Crystal record: Sc5NO5 (C2/m)

The starting structure is a calculated one from the Alexandria database (agm006059917).

We optimised the atoms and lattice with plane-wave r2SCAN in our DFT code, keeping the symmetry. For comparison we relaxed it with PBEsol (our DFT code) and the machine-learned potential SevenNet-0.

Computing times, on virtual CPUs of a shared AMD EPYC server
Method | k-points | One run
r2SCAN (our DFT code) | 7×7×5 | 51 s on 1 CPU
r2SCAN (VASP) | 7×7×5 | not given
PBEsol (our DFT code) | 7×7×5 | 34 s on 1 CPU
r2SCAN (our DFT code, second run) | 7×7×5 | 37 s on 1 CPU
HSE06 (our DFT code) | 7×7×5 | 81 s on 4 CPUs
HISS (our DFT code) | 7×7×5 | 60 s on 4 CPUs
SevenNet-0 | n/a | under 1 s on 1 CPU
One run is the wall time to compute the 11-atom cell from scratch, at fixed geometry with those k-points, plus any analysis of its bands, orbitals and charges, which differs between methods.

The density of states is a broadened average over interpolated bands, and can be 20% or more from the value at the Fermi level itself.

{"space_group": "C2/m (No. 12)", "abc_angstrom": [9.949, 4.347, 6.234], "angles": [90, 108.57, 90], "sites": [["N", "2b", 0, 0.5, 0], ["O", "2d", 0, 0.5, 0.5], ["O", "4i", 0.8231, 0, 0.1488], ["O", "4i", 0.1778, 0, 0.327], ["Sc", "2a", 0, 0, 0], ["Sc", "4i", 0.6637, 0, 0.3348], ["Sc", "4i", 0.3462, 0, 0.1785]]}

Formation energy (eV/atom): r2SCAN gives −3.315, PBEsol gives −3.159, SevenNet-0 gives −3.029
Volume per atom (Å³): r2SCAN gives 11.62, PBEsol gives 11.40, SevenNet-0 gives 11.89
Bulk modulus (GPa): PBEsol gives 180, SevenNet-0 gives 145
Density of states within 0.4 eV of E_F (states/eV per atom): r2SCAN gives 0.24, PBEsol gives 0.24
Shear modulus (GPa): PBEsol gives 116, SevenNet-0 gives 72
Debye temperature from elasticity (K): PBEsol gives 769, SevenNet-0 gives 612
Highest phonon at Γ (cm⁻¹): PBEsol gives 573, SevenNet-0 gives 443

It has no band gap in r2SCAN, and the states at the Fermi level are mainly Sc d. It has none in HSE06 or HISS either.

At 0 K, PBEsol finds no imaginary vibration at the zone centre.